Crystal record: Fe2PtB3 (Cmcm)

Fe2PtB3 was derived from Fe2NiB3 (Cmcm; itself made from FeB by substitution) by replacing Ni by Pt.

How was it computed?
Our DFT code relaxed the cell in PBE, with our DFT code's soft PAW datasets, plane waves to 420 eV, Gaussian smearing of 0.1 eV. That geometry also served for r2SCAN (our DFT code) and LDA (VASP). A copy was also relaxed with the machine-learned potential MACE-MPA-0.

Computing times, on virtual CPUs of a shared Intel Xeon (Granite Rapids) server
Method | k-points | One run
PBE (our DFT code) | 11×11×3 | 79 s on 6 CPUs
LDA (VASP) | 11×11×3 | not given
r2SCAN (our DFT code) | 11×11×3 | 2.8 min on 2 CPUs
MACE-MPA-0 | n/a | under 1 s on 1 CPU
One run is the wall time to compute the 12-atom cell from scratch, at fixed geometry with those k-points, plus any analysis of its bands, orbitals and charges, which differs between methods.

The density of states is a broadened average over interpolated bands, and can be 20% or more from the value at the Fermi level itself. Bulk Fe2PtB3 (Fe2PtB3) was computed with parallel spins. At its relaxed geometry under PBE, the lower of two antiparallel starts ends about 20 meV per magnetic atom lower, so the moment, gap and stability given are not the ground state's. A review of the runs doubts the density of states, as the average over energy may be far from the value at the Fermi level itself, and can even change the other way.

Where are the atoms?
Orthorhombic, Cmcm (No. 63), with a = 2.989 Å, b = 7.419 Å, c = 9.661 Å
B 8f (0, 0.427, 0.072), 4c (0, 0.571, 1/4)
Fe 8f (0, 0.137, 0.082)
Pt 4c (0, 0.145, 3/4)

What does the calculation predict?
Property | Method and value
Formation energy (eV/atom) | PBE gives −0.162, MACE-MPA-0 gives −0.125
Spin moment per atom (μB) | PBE gives 0.22, r2SCAN gives 0.50, LDA gives 0.18
Volume per atom (Å³) | PBE gives 8.93, MACE-MPA-0 gives 9.04
Bulk modulus (GPa) | MACE-MPA-0 gives 241
Density of states within 0.4 eV of E_F (states/eV per atom) | PBE gives 0.57, r2SCAN gives 0.49, LDA gives 0.65

It has no band gap in PBE, and the states at the Fermi level are mainly Fe d.

What is known of its stability?
At 0 K, MACE-MPA-0 finds a vibration that is very soft or unstable.